Relaxed structures: IrGe4

The amount of Sc in IrGe4 was varied, by putting it in place of one Ir atom in cells of 45 and 30 atoms. In each cell the atoms and the lattice relaxed.

IrGe4 (P3121), relaxed in HSEsol:
{"group": "P3_121", "cell": {"a": 6.171, "c": 7.72}, "sites": [["Ge", "3b", 0, 0.0758, "1/6"], ["Ge", "3b", 0, 0.6173, "1/6"], ["Ge", "6c", 0.2199, 0.4842, 0.9487], ["Ir", "3a", 0, 0.3177, "2/3"]]}

Sc substituting for Ir in IrGe4 (P3121), 11.1% Sc, relaxed in r2SCAN:
45
Lattice="6.3469 -0.0065 7.88 -3.2266 5.3448 7.917 -3.1992 -5.3096 7.9057" pbc="T T T"
Ge -0.44 0.299 1.387
Ge -0.168 -0.279 3.995
Ir -1.135 1.671 5.36
Ge 0.41 -0.051 6.623
Ge 3.837 -0.002 6.561
Ge -2.496 -0.03 6.653
Ge -0.197 2.562 7.566
Ir -1.063 -1.734 7.948
Ge 2.298 1.14 8.289
Ge 1.171 -2.066 9.143
Ge -0.305 0.427 9.233
Ge -2.042 3.38 9.195
Ge 4.028 -1.414 10.122
Ge -2.219 -1.392 10.179
Sc -1.139 -4.726 10.334
Ir 1.916 -0.027 10.524
Ge 1.337 -3.966 10.887
Ge -2.248 1.461 10.905
Ge 4.01 1.342 10.981
Ge -0.294 -0.419 11.833
Ge 1.165 2.082 11.846
Ge -2.12 -3.093 12.185
Ge -3.851 -1.219 12.704
Ge -0.915 4.193 12.739
Ge 2.295 -1.135 12.782
Ir -1.036 1.692 13.124
Ir 2.175 -3.604 13.18
Ge -0.093 -2.543 13.643
Ge 2.966 2.763 13.578
Ge -3.36 2.642 13.656
Ge -2.37 -0.086 14.341
Ge 0.45 0.032 14.501
Ge -0.225 2.603 15.348
Ge 2.96 -2.731 15.434
Ge -4.118 1.044 15.664
Ir -1.042 -1.678 15.839
Ir 2.041 3.627 15.792
Ge 2.351 1.171 16.22
Ge 1.148 -2.076 17.15
Ge -0.172 0.43 17.109
Ge -2.278 -1.275 18.05
Ir 2.01 -0.005 18.444
Ge -0.157 -0.442 19.808
Ge 1.199 2.079 19.798
Ge 0.247 0.011 22.39

Sc substituting for Ir in IrGe4 (P3121), 11.1% Sc, relaxed in PBEsol:
45
Lattice="6.3001 0.0481 7.8704 -3.1854 5.3121 7.9304 -3.1952 -5.2341 7.8751" pbc="T T T"
Ge -0.208 -0.321 3.938
Ir -1.099 1.653 5.367
Ge 3.835 0.041 6.545
Ge 0.471 -0.034 6.626
Ge -2.434 -0.034 6.668
Ge -0.181 2.582 7.567
Ir -1.047 -1.731 7.963
Ge 2.306 1.167 8.312
Ge 1.169 -2.01 9.141
Ge 5.761 0.427 9.204
Ge -0.34 0.468 9.236
Ge -2.024 3.45 9.215
Ge 3.976 -1.396 10.091
Sc -1.255 -4.475 10.201
Ge -2.227 -1.419 10.18
Ir 1.893 0.018 10.518
Ge -2.248 1.506 10.91
Ge 1.191 -3.849 10.959
Ge 3.956 1.407 11.011
Ge -0.304 -0.407 11.831
Ge 1.136 2.13 11.787
Ge -2.061 -3.077 12.265
Ge -3.901 -1.152 12.726
Ge -0.858 4.25 12.664
Ge 2.326 -1.063 12.765
Ir -1.006 1.738 13.099
Ir 2.181 -3.532 13.182
Ge -3.306 2.71 13.616
Ge 2.92 2.727 13.59
Ge -0.054 -2.465 13.686
Ge -2.28 -0.065 14.267
Ge 0.536 0.117 14.496
Ge -0.229 2.674 15.315
Ge 2.944 -2.647 15.419
Ge -3.987 1.055 15.606
Ir -1.024 -1.584 15.825
Ir 2.046 3.661 15.788
Ge 2.369 1.215 16.225
Ge 1.122 -1.956 17.132
Ge -0.223 0.562 17.102
Ge -2.379 -1.133 17.951
Ir 1.987 0.067 18.434
Ge -0.236 -0.408 19.742
Ge 1.186 2.104 19.795
Ge 0.348 0.027 22.329

Sc substituting for Ir in IrGe4 (P3121), 16.7% Sc, relaxed in r2SCAN:
{"group": "C2", "cell": {"a": 10.714, "b": 6.256, "c": 16.132, "beta": 91.05}, "sites": [["Ge", "4c", 0.0062, 0.9192, 0.2438], ["Ge", "4c", 0.0084, 0.3791, 0.2417], ["Ge", "4c", 0.0365, 0.0309, 0.9189], ["Ge", "4c", 0.0591, 0.0842, 0.405], ["Ge", "4c", 0.1052, 0.6255, 0.8623], ["Ge", "4c", 0.1138, 0.6293, 0.3491], ["Ge", "4c", 0.1285, 0.3598, 0.5364], ["Ge", "4c", 0.1313, 0.343, 0.0229], ["Ge", "4c", 0.1936, 0.8006, 0.0816], ["Ge", "4c", 0.2246, 0.8044, 0.5958], ["Ge", "4c", 0.2383, 0.0146, 0.812], ["Ge", "4c", 0.2495, 0.0028, 0.2937], ["Ir", "2a", 0, 0.6771, 0], ["Ir", "4c", 0.1499, 0.1486, 0.6736], ["Ir", "4c", 0.1627, 0.152, 0.1597], ["Sc", "2b", 0, 0.7346, 0.5]]}

Sc substituting for Ir in IrGe4 (P3121), 16.7% Sc, relaxed in PBEsol:
{"group": "C2", "cell": {"a": 10.674, "b": 6.199, "c": 16.065, "beta": 91.27}, "sites": [["Ge", "4c", 0.0081, 0.9094, 0.744], ["Ge", "4c", 0.0105, 0.3754, 0.7436], ["Ge", "4c", 0.0404, 0.0349, 0.4188], ["Ge", "4c", 0.0657, 0.0896, 0.9043], ["Ge", "4c", 0.1051, 0.6214, 0.363], ["Ge", "4c", 0.1166, 0.6295, 0.8526], ["Ge", "4c", 0.1288, 0.3644, 0.0361], ["Ge", "4c", 0.1333, 0.3451, 0.5238], ["Ge", "4c", 0.1925, 0.8008, 0.5819], ["Ge", "4c", 0.218, 0.804, 0.0955], ["Ge", "4c", 0.2383, 0.0143, 0.3105], ["Ge", "4c", 0.2453, 0.5031, 0.2071], ["Ir", "2b", 0, 0.678, 0.5], ["Ir", "4c", 0.147, 0.1453, 0.1724], ["Ir", "4c", 0.1624, 0.1504, 0.6601], ["Sc", "2a", 0, 0.7462, 0]]}

Sc substituting for Ir in IrGe4 (P3121), 16.7% Sc, relaxed in HSEsol:
{"group": "C2", "cell": {"a": 10.597, "b": 6.19, "c": 15.95, "beta": 90.93}, "sites": [["Ge", "4c", 0.0056, 0.9158, 0.7437], ["Ge", "4c", 0.008, 0.3758, 0.7421], ["Ge", "4c", 0.0373, 0.0314, 0.4189], ["Ge", "4c", 0.06, 0.0883, 0.9046], ["Ge", "4c", 0.1052, 0.6223, 0.3626], ["Ge", "4c", 0.112, 0.6272, 0.85], ["Ge", "4c", 0.1305, 0.3643, 0.0372], ["Ge", "4c", 0.1326, 0.345, 0.5239], ["Ge", "4c", 0.1928, 0.8008, 0.5817], ["Ge", "4c", 0.2235, 0.8051, 0.0963], ["Ge", "4c", 0.2398, 0.015, 0.3112], ["Ge", "4c", 0.2499, 0.5021, 0.2068], ["Ir", "2b", 0, 0.676, 0.5], ["Ir", "4c", 0.1509, 0.1475, 0.1731], ["Ir", "4c", 0.1629, 0.1517, 0.6599], ["Sc", "2a", 0, 0.7395, 0]]}

Sc substituting for Ir in IrGe4 (P3121), 16.7% Sc, relaxed in HSE06:
{"group": "C2", "cell": {"a": 10.669, "b": 6.256, "c": 16.085, "beta": 90.67}, "sites": [["Ge", "4c", 0.0036, 0.9179, 0.7437], ["Ge", "4c", 0.0058, 0.376, 0.7413], ["Ge", "4c", 0.0372, 0.0304, 0.419], ["Ge", "4c", 0.0543, 0.0878, 0.906], ["Ge", "4c", 0.1062, 0.6225, 0.3629], ["Ge", "4c", 0.1089, 0.6257, 0.8487], ["Ge", "4c", 0.1322, 0.3454, 0.524], ["Ge", "4c", 0.1334, 0.3655, 0.0387], ["Ge", "4c", 0.1925, 0.8011, 0.5818], ["Ge", "4c", 0.2269, 0.8055, 0.0968], ["Ge", "4c", 0.242, 0.0151, 0.3111], ["Ge", "4c", 0.2473, 0.0021, 0.7929], ["Ir", "2b", 0, 0.676, 0.5], ["Ir", "4c", 0.1539, 0.1487, 0.1739], ["Ir", "4c", 0.162, 0.1524, 0.6597], ["Sc", "2a", 0, 0.7319, 0]]}
